Relaxed structures: Co7NiCu4

The amount of Pt in Co7NiCu4 was varied, by putting it in place of one Co atom (site 5 of 7) in cells of 48 and 12 atoms. In each cell the atoms and the lattice relaxed.

Co7NiCu4 (P3m1), spin-polarized, relaxed in PBEsol (our DFT code):
{"group": "P3m1", "cell": {"a": 2.466, "c": 24.335}, "sites": [["Co", "1b", "1/3", "2/3", 0.0378], ["Co", "1b", "1/3", "2/3", 0.5439], ["Co", "1b", "1/3", "2/3", 0.7073], ["Co", "1c", "2/3", "1/3", 0.4641], ["Co", "1c", "2/3", "1/3", 0.6256], ["Co", "1c", "2/3", "1/3", 0.7871], ["Co", "1c", "2/3", "1/3", 0.959], ["Cu", "1b", "1/3", "2/3", 0.3784], ["Cu", "1b", "1/3", "2/3", 0.873], ["Cu", "1c", "2/3", "1/3", 0.1238], ["Cu", "1c", "2/3", "1/3", 0.2921], ["Ni", "1b", "1/3", "2/3", 0.208]]}

Co7NiCu4 (P3m1), spin-polarized, relaxed in LDA (VASP):
{"group": "P3m1", "cell": {"a": 2.438, "c": 24.012}, "sites": [["Co", "1b", "1/3", "2/3", 0.0374], ["Co", "1b", "1/3", "2/3", 0.5442], ["Co", "1b", "1/3", "2/3", 0.7073], ["Co", "1c", "2/3", "1/3", 0.4645], ["Co", "1c", "2/3", "1/3", 0.6258], ["Co", "1c", "2/3", "1/3", 0.7869], ["Co", "1c", "2/3", "1/3", 0.9588], ["Cu", "1b", "1/3", "2/3", 0.3787], ["Cu", "1b", "1/3", "2/3", 0.8728], ["Cu", "1c", "2/3", "1/3", 0.1234], ["Cu", "1c", "2/3", "1/3", 0.2922], ["Ni", "1b", "1/3", "2/3", 0.2079]]}

Co7NiCu4 (P3m1), spin-polarized, relaxed in HSE06 (our DFT code) (doubtful):
{"group": "P3m1", "cell": {"a": 2.509, "c": 25.946}, "sites": [["Co", "1b", "1/3", "2/3", 0.0429], ["Co", "1b", "1/3", "2/3", 0.5435], ["Co", "1b", "1/3", "2/3", 0.7054], ["Co", "1c", "2/3", "1/3", 0.4586], ["Co", "1c", "2/3", "1/3", 0.6245], ["Co", "1c", "2/3", "1/3", 0.7902], ["Co", "1c", "2/3", "1/3", 0.9583], ["Cu", "1b", "1/3", "2/3", 0.3747], ["Cu", "1b", "1/3", "2/3", 0.8742], ["Cu", "1c", "2/3", "1/3", 0.1268], ["Cu", "1c", "2/3", "1/3", 0.2918], ["Ni", "1b", "1/3", "2/3", 0.2091]]}

Pt substituting for Co (site 5 of 7) in Co7NiCu4 (P3m1), 3.57% Pt, spin-polarized, relaxed in PBEsol (our DFT code):
{"group": "P3m1", "cell": {"a": 4.957, "c": 24.391}, "sites": [["Co", "1a", 0, 0, 0.0387], ["Co", "1a", 0, 0, 0.5419], ["Co", "1c", "2/3", "1/3", 0.4626], ["Co", "1c", "2/3", "1/3", 0.625], ["Co", "1c", "2/3", "1/3", 0.7877], ["Co", "1c", "2/3", "1/3", 0.9603], ["Co", "3d", 0.0001, 0.5, 0.0387], ["Co", "3d", 0.0023, 0.5011, 0.7073], ["Co", "3d", 0.1665, 0.333, 0.9604], ["Co", "3d", 0.1668, 0.3336, 0.4628], ["Co", "3d", 0.169, 0.338, 0.6228], ["Co", "3d", 0.17, 0.34, 0.7899], ["Co", "3d", 0.5007, 0.0013, 0.5422], ["Cu", "1a", 0, 0, 0.3775], ["Cu", "1a", 0, 0, 0.8746], ["Cu", "1c", "2/3", "1/3", 0.1243], ["Cu", "1c", "2/3", "1/3", 0.2916], ["Cu", "3d", 0, 0.5, 0.3774], ["Cu", "3d", 0.1667, 0.3333, 0.2916], ["Cu", "3d", 0.1667, 0.3333, 0.1243], ["Cu", "3d", 0.5003, 0.0007, 0.8748], ["Ni", "1a", 0, 0, 0.208], ["Ni", "3d", 0, 0.5, 0.208], ["Pt", "1a", 0, 0, 0.7067]]}

Pt substituting for Co (site 5 of 7) in Co7NiCu4 (P3m1), 14.3% Pt, spin-polarized, relaxed in PBEsol (our DFT code):
12
Lattice="2.528 0 0 -1.264 2.1893 0 0 0 24.4626" pbc="T T T"
Co 0 1.46 1.014
Cu 1.264 0.73 3.074
Ni 0 1.46 5.09
Cu 1.264 0.73 7.102
Cu 0 1.46 9.169
Co 1.264 0.73 11.22
Co 0 1.46 13.138
Co 1.264 0.73 15.082
Pt 0 1.46 17.289
Co 1.264 0.73 19.482
Cu 0 1.46 21.526
Co 1.264 0.73 23.59

Pt substituting for Co (site 5 of 7) in Co7NiCu4 (P3m1), 14.3% Pt, spin-polarized, relaxed in LDA (VASP):
12
Lattice="2.5048 0 0 -1.2524 2.1692 0 0 0 24.1363" pbc="T T T"
Co 0 1.446 0.999
Cu 1.252 0.723 3.028
Ni 0 1.446 5.02
Cu 1.252 0.723 7.008
Cu 0 1.446 9.048
Co 1.252 0.723 11.068
Co 0 1.446 12.956
Co 1.252 0.723 14.864
Pt 0 1.446 17.062
Co 1.252 0.723 19.236
Cu 0 1.446 21.248
Co 1.252 0.723 23.281
